Relaxed structures: Ga3AlAs4

The amount of Si in Ga3AlAs4 was varied, by putting it in place of one Ga atom (site 2 of 2) in cells of 32 and 16 atoms. In each cell the atoms and the lattice relaxed.

Si substituting for Ga (site 2 of 2) in Ga3AlAs4 (Pmm2), 8.33% Si, relaxed in PBEsol (GPAW):
{"group": "Fmm2", "cell": {"a": 16.095, "b": 16.095, "c": 11.391}, "sites": [["Al", "8b", 0.25, 0.25, 0.3746], ["Al", "8d", 0.2492, 0, 0.8725], ["As", "8c", 0, 0.1219, 0.7528], ["As", "8c", 0, 0.126, 0.2509], ["As", "8d", 0.122, 0, 0.9968], ["As", "8d", 0.1265, 0, 0.4988], ["As", "16e", 0.1254, 0.2491, 0.5006], ["As", "16e", 0.249, 0.125, 0.2498], ["Ga", "4a", 0, 0, 0.3752], ["Ga", "8c", 0, 0.2494, 0.8777], ["Ga", "16e", 0.1236, 0.126, 0.1245], ["Ga", "16e", 0.126, 0.1236, 0.6255], ["Si", "4a", 0, 0, 0.8748]]}

Si substituting for Ga (site 2 of 2) in Ga3AlAs4 (Pmm2), 16.7% Si, relaxed in PBEsol (GPAW):
16
Lattice="-4.0534 0 -5.6307 4.0534 0 -5.6307 0 -8.066 0" pbc="T T T"
Al -2.027 -4.033 -8.436
Al 2.027 -4.033 -8.409
Si 2.027 0 -8.44
As 0.031 0 -7.092
As -0.015 -4.033 -7.032
Ga 0.021 -6.063 -5.631
Ga 4.032 -6.063 -5.631
Ga 0.021 -2.003 -5.631
Ga 4.032 -2.003 -5.631
As -2.027 -6.093 -4.197
As 2.027 -6.042 -4.216
As -2.027 -1.973 -4.197
As 2.027 -2.024 -4.216
Ga 2.027 0 -2.838
As -0.031 0 -1.461
As 0.015 -4.033 -1.401
